Crystal record: Ba4AgAu2Bi (R3m)

This crystal was modelled from Ca4Ag3Bi (R-3m) by replacing 66.7% of the Ag by Au in an ordered pattern, then replacing Ca by Ba, then rearranging the Ag and Au atoms into a pattern of space group R3m.

Method
Our DFT code relaxed the cell in r2SCAN, with our DFT code's soft PAW datasets, plane waves to 500 eV, Gaussian smearing of 0.1 eV. That geometry also served for the hybrid HSE06 (our DFT code). A copy was also relaxed with PBEsol (our DFT code).

Computing times, on virtual CPUs of a shared AMD EPYC server
Method | k-points | One run
r2SCAN (our DFT code) | 6×6×6 | 2.9 min on 2 CPUs
r2SCAN (VASP) | 6×6×6 | not given
PBEsol (our DFT code) | 6×6×6 | 1.8 min on 2 CPUs
r2SCAN+SOC (our DFT code) | 6×6×6 | 1.9 min on 8 CPUs
HSE06 (our DFT code) | 6×6×6 | 2.1 min on 16 CPUs
HSE12s (our DFT code) | 6×6×6 | 2 min on 16 CPUs
One run is the wall time to compute the 16-atom cell from scratch, at fixed geometry with those k-points, plus any analysis of its bands, orbitals and charges, which differs between methods.

HSE06 tends to make a metal's bands too wide and its moments too large, so a GGA is often nearer to measurement. The density of states is a broadened average over interpolated bands, and can be 20% or more from the value at the Fermi level itself. The k-mesh alone can make changes of about 3% in the density of states, so its trend here is hardly resolved.

Structure
The crystal is trigonal (R3m). Its primitive cell in POSCAR format:
Ba4AgAu2Bi
1.0
-5.7191 0 0
2.8596 4.9529 0
2.8596 1.651 -19.8047
Ba Ag Au Bi
8 2 4 2
Direct
0.4408 0.5592 0.3224
0.9392 0.0608 0.8175
0.0614 0.9386 0.1842
0.5603 0.4397 0.681
0.813 0.187 0.4391
0.3121 0.6879 0.9364
0.6876 0.3124 0.0628
0.1853 0.8147 0.5559
0.0003 0.9997 0.0008
0.8711 0.1289 0.6132
0.501 0.499 0.5029
0.3676 0.6324 0.1029
0.1294 0.8706 0.3881
0.6315 0.3685 0.8945
0.7505 0.2495 0.2514
0.2489 0.7511 0.7468

Properties
Method | Formation energy (eV/atom) | Volume per atom (Å³) | Density of states within 0.4 eV of E_F (states/eV per atom)
r2SCAN | −0.746 | 35.06 | 0.57
HSE06 | n/a | n/a | 0.52
PBEsol | −0.627 | 32.71 | 0.57

It has no band gap in r2SCAN. It has none in HSE06 or HSE12s either.

Stability
At 0 K, the machine-learned potential PET-OMat-S finds no imaginary vibration in a supercell of 64 atoms.